Relaxed structures: MgSiP2

In MgSiP2, one Si atom in 8 was replaced by Ti or Re. All runs used one cell of 32 atoms, in which the atoms and the lattice relaxed.

MgSiP2 (I-42d), relaxed in r2SCAN (VASP):
{"group": "I-42d", "cell": {"a": 5.715, "c": 10.178}, "sites": [["Mg", "4a", 0, 0, 0], ["P", "8d", 0.2072, 0.75, 0.625], ["Si", "4b", 0, 0, 0.5]]}

Ti substituting for Si in MgSiP2 (I-42d), 1 in 8, relaxed in HSE06 (VASP):
{"group": "I-4", "cell": {"a": 8.074, "c": 20.632}, "sites": [["Mg", "4e", 0, 0, 0.2493], ["Mg", "4f", 0, 0.5, 0.5049], ["Mg", "8g", 0.2491, 0.2501, 0.6251], ["P", "8g", 0.0163, 0.2335, 0.4406], ["P", "8g", 0.0199, 0.7272, 0.1874], ["P", "8g", 0.0237, 0.2252, 0.9363], ["P", "8g", 0.0296, 0.7369, 0.6841], ["Si", "2a", 0, 0, 0], ["Si", "2b", 0, 0, 0.5], ["Si", "2c", 0, 0.5, 0.25], ["Si", "8g", 0.2421, 0.2562, 0.3775], ["Ti", "2d", 0, 0.5, 0.75]]}

Ti substituting for Si in MgSiP2 (I-42d), 1 in 8, relaxed in PBEsol (VASP):
{"group": "I-4", "cell": {"a": 8.098, "c": 20.478}, "sites": [["Mg", "4e", 0, 0, 0.2491], ["Mg", "4f", 0, 0.5, 0.5058], ["Mg", "8g", 0.2475, 0.2504, 0.626], ["P", "8g", 0.0147, 0.2343, 0.4408], ["P", "8g", 0.0193, 0.7274, 0.1874], ["P", "8g", 0.0233, 0.2249, 0.9359], ["P", "8g", 0.0313, 0.7366, 0.6846], ["Si", "2a", 0, 0, 0], ["Si", "2b", 0, 0, 0.5], ["Si", "2c", 0, 0.5, 0.25], ["Si", "8g", 0.2411, 0.257, 0.3778], ["Ti", "2d", 0, 0.5, 0.75]]}

Ti substituting for Si in MgSiP2 (I-42d), 1 in 8, relaxed in r2SCAN (VASP):
{"group": "I-4", "cell": {"a": 8.078, "c": 20.679}, "sites": [["Mg", "4e", 0, 0, 0.2494], ["Mg", "4f", 0, 0.5, 0.5049], ["Mg", "8g", 0.2494, 0.2501, 0.6248], ["P", "8g", 0.0163, 0.2337, 0.4406], ["P", "8g", 0.0198, 0.7274, 0.1874], ["P", "8g", 0.0237, 0.2254, 0.9364], ["P", "8g", 0.0289, 0.7375, 0.6839], ["Si", "2a", 0, 0, 0], ["Si", "2b", 0, 0, 0.5], ["Si", "2c", 0, 0.5, 0.25], ["Si", "8g", 0.2419, 0.256, 0.3775], ["Ti", "2d", 0, 0.5, 0.75]]}

Re substituting for Si in MgSiP2 (I-42d), 1 in 8, spin-polarized, relaxed in HSE06 (VASP):
{"group": "I-4", "cell": {"a": 8.059, "c": 20.606}, "sites": [["Mg", "4e", 0, 0, 0.2495], ["Mg", "4f", 0, 0.5, 0.5027], ["Mg", "8g", 0.2486, 0.2512, 0.6264], ["P", "8g", 0.0163, 0.2313, 0.439], ["P", "8g", 0.0204, 0.7279, 0.1877], ["P", "8g", 0.0219, 0.2263, 0.9369], ["P", "8g", 0.0297, 0.7294, 0.6864], ["Re", "2d", 0, 0.5, 0.75], ["Si", "2a", 0, 0, 0], ["Si", "2b", 0, 0, 0.5], ["Si", "2c", 0, 0.5, 0.25], ["Si", "8g", 0.2446, 0.7453, 0.1226]]}

Re substituting for Si in MgSiP2 (I-42d), 1 in 8, spin-polarized, relaxed in PBEsol (VASP):
{"group": "I-4", "cell": {"a": 8.081, "c": 20.47}, "sites": [["Mg", "4e", 0, 0, 0.2499], ["Mg", "4f", 0, 0.5, 0.503], ["Mg", "8g", 0.2476, 0.2521, 0.6273], ["P", "8g", 0.0142, 0.2319, 0.439], ["P", "8g", 0.0201, 0.7284, 0.1879], ["P", "8g", 0.0214, 0.2263, 0.9367], ["P", "8g", 0.0312, 0.7284, 0.6867], ["Re", "2d", 0, 0.5, 0.75], ["Si", "2a", 0, 0, 0], ["Si", "2b", 0, 0, 0.5], ["Si", "2c", 0, 0.5, 0.25], ["Si", "8g", 0.2436, 0.7445, 0.1221]]}

Re substituting for Si in MgSiP2 (I-42d), 1 in 8, spin-polarized, relaxed in r2SCAN (VASP):
{"group": "I-4", "cell": {"a": 8.063, "c": 20.645}, "sites": [["Mg", "4e", 0, 0, 0.2496], ["Mg", "4f", 0, 0.5, 0.5027], ["Mg", "8g", 0.2488, 0.7489, 0.8738], ["P", "8g", 0.0161, 0.2316, 0.4391], ["P", "8g", 0.0202, 0.7281, 0.1877], ["P", "8g", 0.0219, 0.2264, 0.9369], ["P", "8g", 0.029, 0.7297, 0.6863], ["Re", "2d", 0, 0.5, 0.75], ["Si", "2a", 0, 0, 0], ["Si", "2b", 0, 0, 0.5], ["Si", "2c", 0, 0.5, 0.25], ["Si", "8g", 0.2446, 0.7451, 0.1226]]}
